Relaxed structures: MgCu2O3

The amount of C in MgCu2O3 was varied, by putting it in place of one O atom (5-fold site) in cells of 24 and 12 atoms. In each cell the atoms and the lattice relaxed.

MgCu2O3 (Pmmn), relaxed in r2SCAN+D4:
{"group": "Pmmn", "origin": 2, "cell": {"a": 4.015, "b": 9.307, "c": 3.156}, "sites": [["Cu", "4e", 0.25, 0.5866, 0.8349], ["Mg", "2a", 0.25, 0.25, 0.6224], ["O", "2b", 0.25, 0.75, 0.4777], ["O", "4e", 0.25, 0.0962, 0.1184]]}

C substituting for O (5-fold site) in MgCu2O3 (Pmmn), 8.33% C, relaxed in r2SCAN:
24
Lattice="-4.0314 -0.0188 3.2146 4.0314 -0.0188 3.2146 0 9.3465 -0.0542" pbc="T T T"
Cu 0 3.238 0.457
Cu 0 6.428 0.765
Mg 0 0.093 1.17
O 0 4.728 1.612
Mg -2.02 4.658 1.96
Mg 2.02 4.658 1.96
C 0 7.462 2.421
Cu -1.945 7.778 2.596
Cu 1.945 7.778 2.596
Cu -1.997 1.513 2.725
Cu 1.997 1.513 2.725
O 0 1.35 2.903
O -1.867 6.068 3.502
O 1.867 6.068 3.502
O -2.034 3.235 3.571
O 2.034 3.235 3.571
Cu 0 6.077 3.662
Cu 0 3.101 3.76
Mg 0 0.056 4.569
O -2.023 -0.014 4.77
O 2.023 -0.014 4.77
O 0 4.626 4.929
O 0 7.924 6.045
O 0 1.457 6.066

C substituting for O (5-fold site) in MgCu2O3 (Pmmn), 8.33% C, relaxed in PBEsol:
24
Lattice="-4.0232 -0.025 3.229 4.0232 -0.025 3.229 0 9.3176 -0.0728" pbc="T T T"
Cu 0 3.23 0.447
Cu 0 6.416 0.768
Mg 0 0.096 1.167
O 0 4.714 1.598
Mg -2.014 4.638 1.968
Mg 2.014 4.638 1.968
C 0 7.427 2.425
Cu -1.939 7.749 2.591
Cu 1.939 7.749 2.591
Cu -1.994 1.505 2.729
Cu 1.994 1.505 2.729
O 0 1.342 2.914
O -1.869 6.052 3.505
O 1.869 6.052 3.505
O -2.03 3.216 3.575
O 2.03 3.216 3.575
Cu 0 6.051 3.675
Cu 0 3.078 3.775
Mg 0 0.038 4.572
O -2.021 -0.028 4.808
O 2.021 -0.028 4.808
O 0 4.596 4.931
O 0 1.444 6.086
O 0 7.882 6.059

C substituting for O (5-fold site) in MgCu2O3 (Pmmn), 8.33% C, relaxed in r2SCAN+D4:
24
Lattice="-4.0284 -0.0244 3.1838 4.0284 -0.0244 3.1838 0 9.2882 -0.0706" pbc="T T T"
Cu 0 3.208 0.464
Cu 0 6.376 0.745
Mg 0 0.086 1.137
O 0 4.691 1.62
Mg -2.018 4.628 1.954
Mg 2.018 4.628 1.954
C 0 7.424 2.394
Cu -1.943 7.725 2.549
Cu 1.943 7.725 2.549
Cu -1.996 1.5 2.673
Cu 1.996 1.5 2.673
O 0 1.342 2.844
O -2.028 3.204 3.549
O 2.028 3.204 3.549
O -1.866 6.031 3.488
O 1.866 6.031 3.488
Cu 0 6.05 3.648
Cu 0 3.081 3.728
Mg 0 0.033 4.487
O -2.02 -0.029 4.687
O 2.02 -0.029 4.687
O 0 4.6 4.911
O 0 1.435 5.979
O 0 7.85 5.95

C substituting for O (5-fold site) in MgCu2O3 (Pmmn), 8.33% C, relaxed in HSE06:
24
Lattice="-4.0681 0 3.2529 4.0681 0 3.2529 0 9.3784 -0.0003" pbc="T T T"
Cu 0 3.293 0.44
Cu 0 6.461 0.753
Mg 0 0.108 1.252
O 0 4.764 1.575
O -2.023 0.052 1.659
O 2.023 0.052 1.659
Mg -2.053 4.682 1.942
Mg 2.053 4.682 1.942
C 0 7.454 2.429
Cu -1.957 7.821 2.695
Cu 1.957 7.821 2.695
Cu -2.001 1.541 2.84
Cu 2.001 1.541 2.84
O 0 1.34 3.018
O -1.838 6.079 3.49
O 1.838 6.079 3.49
O -2.184 3.28 3.611
O 2.184 3.28 3.611
Cu 0 6.055 3.649
Cu 0 3.063 3.849
Mg 0 0.129 4.739
O 0 4.641 4.942
O 0 1.53 6.215
O 0 8.033 6.227

C substituting for O (5-fold site) in MgCu2O3 (Pmmn), 16.7% C, relaxed in r2SCAN:
12
Lattice="0 -0.0596 3.1388 4.0396 0 0 0 9.3734 -0.1718" pbc="T T T"
O 2.02 6.157 0.229
O 2.02 3.27 0.341
Cu 0 3.191 0.486
Cu 0 6.318 0.594
Mg 0 0.077 1.162
O 2.02 9.335 1.306
O 0 4.691 1.659
Mg 2.02 4.652 1.91
C 0 7.565 2.373
Cu 2.02 7.75 2.359
Cu 2.02 1.495 2.621
O 0 1.381 2.763

C substituting for O (5-fold site) in MgCu2O3 (Pmmn), 16.7% C, relaxed in PBEsol:
12
Lattice="0 -0.0716 3.1539 4.0261 0 0 0 9.3381 -0.2091" pbc="T T T"
O 2.013 6.148 0.213
O 2.013 3.252 0.326
Cu 0 3.176 0.475
Cu 0 6.316 0.606
Mg 0 0.062 1.143
O 2.013 9.287 1.278
O 0 4.668 1.642
Mg 2.013 4.623 1.918
Cu 2.013 7.711 2.336
C 0 7.513 2.357
Cu 2.013 1.478 2.613
O 0 1.365 2.761

C substituting for O (5-fold site) in MgCu2O3 (Pmmn), 16.7% C, relaxed in r2SCAN+D4:
12
Lattice="0 -0.0562 3.1154 4.0357 0 0 0 9.3291 -0.1612" pbc="T T T"
O 2.018 6.128 0.249
O 2.018 3.25 0.357
Cu 0 3.172 0.5
Cu 0 6.286 0.604
Mg 0 0.074 1.133
O 2.018 9.294 1.281
O 0 4.667 1.677
Mg 2.018 4.633 1.912
Cu 2.018 7.72 2.348
C 0 7.534 2.359
Cu 2.018 1.495 2.584
O 0 1.383 2.721

C substituting for O (5-fold site) in MgCu2O3 (Pmmn), 16.7% C, relaxed in HSE06:
12
Lattice="0 -0.0465 3.1607 4.0355 0 0 0 9.4288 -0.1329" pbc="T T T"
O 2.018 6.184 0.182
O 2.018 3.293 0.347
Cu 0 3.221 0.479
Cu 0 6.333 0.59
Mg 0 0.108 1.214
O 2.018 9.398 1.412
O 0 4.717 1.642
Mg 2.018 4.68 1.912
Cu 2.018 7.802 2.424
C 0 7.639 2.462
Cu 2.018 1.507 2.685
O 0 1.411 2.819
